Computed properties of La2Ni4RhB4 (Fmmm)

La2Ni4RhB4 was built from La2Co5B4 (Fmmm) by replacing Co by Mn, then replacing 20% of the Mn by Rh in an ordered pattern, then replacing Mn by Ni.

Method
Quantum ESPRESSO relaxed the cell in PBEsol, with GBRV 1.5 ultrasoft PBEsol pseudopotentials, cutoffs of 45 Ry for the orbitals and 360 Ry for the density, and Gaussian smearing of 0.1 eV. A copy was also relaxed with the machine-learned potential MACE-MPA-0.

Computing times, on virtual CPUs of a shared AMD EPYC server
Method | k-points | One run
PBEsol (Quantum ESPRESSO) | 7×7×7 | 6.9 min on 8 CPUs
mBEEF (VASP) | 7×7×7 | not given
r2SCAN (VASP) | 7×7×7 | not given
MACE-MPA-0 | n/a | under 1 s on 1 CPU
PBEsol+DMFT (w2dynamics) | 8×8×8 | not given
One run is the wall time to compute the 11-atom cell from scratch, at fixed geometry with those k-points, plus any analysis of its bands, orbitals and charges, which differs between methods. DMFT's k-points and times are for primitive cells, which can have fewer atoms, and one run covers its bands and all the iterations of its loop.

The properties listed below are for a state with no moment on Ni. The density of states is a broadened average over interpolated bands, and can be 20% or more from the value at the Fermi level itself.

Structure
The crystal is orthorhombic (Fmmm). Its primitive cell in fractional coordinates:
a, b, c = 7.345, 5.942, 5.634 Å; α, β, γ = 78.71°, 52.5°, 48.79°
B 0.2964 0.9606 0.0394
B 0.7036 0.0394 0.9606
B 0.9606 0.2964 0.7036
B 0.0394 0.7036 0.2964
Rh 0 0 0
Ni 0 0 0.5
Ni 0.5 0.5 0
Ni 0.25 0.25 0.25
Ni 0.75 0.75 0.75
La 0.3469 0.3469 0.6531
La 0.6531 0.6531 0.3469

Properties
Formation energy (eV/atom): PBEsol gives −0.447, MACE-MPA-0 gives −0.467
Volume per atom (Å³): PBEsol gives 12.53, MACE-MPA-0 gives 13.04
Bulk modulus (GPa): MACE-MPA-0 gives 159
Density of states within 0.4 eV of E_F (states/eV per atom): PBEsol gives 0.57

It has no band gap in PBEsol. Dynamical mean-field theory (PBEsol+DMFT in w2dynamics; U = 8.5 eV and J = 0.93 eV on Ni d; U = 4.5 eV and J = 0.67 eV on Rh d; no 4f states) describes the paramagnet at 600 K. Such results depend on U and J. The paramagnet is a Fermi liquid. It has a mass enhancement of 1.1 and no large unscreened d moment.

Stability
At 0 K, MACE-MPA-0 finds no imaginary vibration in a supercell of 44 atoms.